Relaxed structures: CuNi4FeS8

A uniaxial stress strained CuNi4FeS8 along [111]. Positive strain is tensile. The atoms and the rest of the lattice relaxed, so that the only stress is the imposed one.

CuNi4FeS8 (F-43m), -1% uniaxial strain along [111], relaxed in PBEsol (VASP):
{"group": "R3m", "cell": {"a": 6.621, "c": 15.999}, "sites": [["Cu", "3a", 0, 0, 0.7513], ["Fe", "3a", 0, 0, 0.9992], ["Ni", "3a", 0, 0, 0.374], ["Ni", "9b", 0.0018, 0.5009, 0.8753], ["S", "3a", 0, 0, 0.1311], ["S", "3a", 0, 0, 0.6142], ["S", "9b", 0.0293, 0.5147, 0.1286], ["S", "9b", 0.1744, 0.3489, 0.9562]]}

CuNi4FeS8 (F-43m), +1% uniaxial strain along [111], relaxed in PBEsol (VASP):
{"group": "R3m", "cell": {"a": 6.574, "c": 16.322}, "sites": [["Cu", "3a", 0, 0, 0.7488], ["Fe", "3a", 0, 0, 0.0008], ["Ni", "3a", 0, 0, 0.3745], ["Ni", "9b", 0.0022, 0.5011, 0.8752], ["S", "3a", 0, 0, 0.1308], ["S", "3a", 0, 0, 0.6139], ["S", "9b", 0.0292, 0.5146, 0.1287], ["S", "9b", 0.1747, 0.3495, 0.9565]]}

CuNi4FeS8 (F-43m), +2% uniaxial strain along [111], relaxed in PBEsol (VASP):
{"group": "R3m", "cell": {"a": 6.551, "c": 16.484}, "sites": [["Cu", "3a", 0, 0, 0.7477], ["Fe", "3a", 0, 0, 0.0016], ["Ni", "3a", 0, 0, 0.3747], ["Ni", "9b", 0.0024, 0.5012, 0.8752], ["S", "3a", 0, 0, 0.1306], ["S", "3a", 0, 0, 0.6138], ["S", "9b", 0.0292, 0.5146, 0.1287], ["S", "9b", 0.1749, 0.3498, 0.9566]]}

CuNi4FeS8 (F-43m), +2% uniaxial strain along [111], other dimensions held, relaxed in PBEsol (VASP):
{"group": "R3m", "cell": {"a": 6.597, "c": 16.484}, "sites": [["Cu", "3a", 0, 0, 0.7483], ["Fe", "3a", 0, 0, 0.0012], ["Ni", "3a", 0, 0, 0.3747], ["Ni", "9b", 0.002, 0.501, 0.8752], ["S", "3a", 0, 0, 0.1308], ["S", "3a", 0, 0, 0.6136], ["S", "9b", 0.0297, 0.5149, 0.1288], ["S", "9b", 0.1748, 0.3497, 0.9565]]}
